Crystal record: HfZrAuAg (P4mm)

The starting structure is a calculated one from the Alexandria database (agm005210729).

Method
Our DFT code relaxed the cell in r2SCAN, with our DFT code's soft PAW datasets, plane waves to 500 eV, Gaussian smearing of 0.1 eV. That geometry also served for the hybrid HSE06 (our DFT code). A copy was also relaxed with PBEsol (our DFT code) and the machine-learned potential PET-OMAD-S.

Computing times, on virtual CPUs of a shared AMD EPYC server
Method | k-points | One run
r2SCAN (our DFT code) | 11×11×6 | 77 s on 1 CPU
r2SCAN (VASP) | 11×11×6 | not given
PBEsol (our DFT code) | 11×11×6 | 51 s on 1 CPU
SCAN+rVV10 (VASP) | 11×11×6 | not given
r2SCAN+SOC (our DFT code) | 11×11×6 | 83 s on 2 CPUs
HSE06 (our DFT code) | 10×10×6 | 74 s on 6 CPUs
HSEsol (our DFT code) | 10×10×6 | 72 s on 6 CPUs
PET-OMAD-S | n/a | under 1 s on 1 CPU
One run is the wall time to compute the 4-atom cell from scratch, at fixed geometry with those k-points, plus any analysis of its bands, orbitals and charges, which differs between methods.

The Fermi velocity is from interpolated bands, which at times puts it 10 to 20% too low. HSE06 tends to make a metal's bands too wide and its moments too large, so a GGA is often nearer to measurement. The density of states is a broadened average over interpolated bands, and can be 20% or more from the value at the Fermi level itself.

Structure
The crystal is tetragonal (P4mm). Its primitive cell in extended XYZ format, in Å:
4
Lattice="3.485 0 0 0 3.485 0 0 0 6.4588" pbc="T T T"
Zr 1.742 1.742 1.884
Ag 0 0 3.447
Hf 0 0 6.448
Au 1.742 1.742 5.001

Properties
Property | r2SCAN | HSE06 | PBEsol | PET-OMAD-S
Formation energy (eV/atom) | −0.369 | n/a | −0.374 | −0.374
Volume per atom (Å³) | 19.61 | n/a | 19.08 | 19.06
Bulk modulus (GPa) | n/a | n/a | 139 | 128
Density of states at E_F (states/eV per atom) | 0.50 | 0.42 | 0.52 | n/a
Shear modulus (GPa) | n/a | n/a | 61 | 57
Debye temperature from elasticity (K) | n/a | n/a | 276 | 265
Highest phonon at Γ (cm⁻¹) | n/a | n/a | 196 | 191
Mean Fermi velocity (10⁵ m/s) | 4.8 | 5.4 | 4.8 | n/a

It has no band gap in r2SCAN. It has none in HSE06 or HSEsol either.

Stability
At 0 K, PBEsol finds no imaginary vibration at the zone centre.